Relaxed structures: Ti3HfCN3

In Ti3HfCN3, every Ti atom was replaced by Si or V. Each began in the structure of Ti3HfCN3, and the atoms and the lattice relaxed within its symmetry.

V3HfCN3 (P4mm), held on the lattice of Ti3HfCN3, spin-polarized, relaxed in PBEsol:
{"group": "P4mm", "cell": {"a": 3.053, "c": 8.655}, "sites": [["C", "1a", 0, 0, 0.7372], ["Hf", "1a", 0, 0, 0.9995], ["N", "1a", 0, 0, 0.2591], ["N", "1b", 0.5, 0.5, 0.0084], ["N", "1b", 0.5, 0.5, 0.4996], ["V", "1a", 0, 0, 0.4992], ["V", "1b", 0.5, 0.5, 0.2747], ["V", "1b", 0.5, 0.5, 0.7224]]}
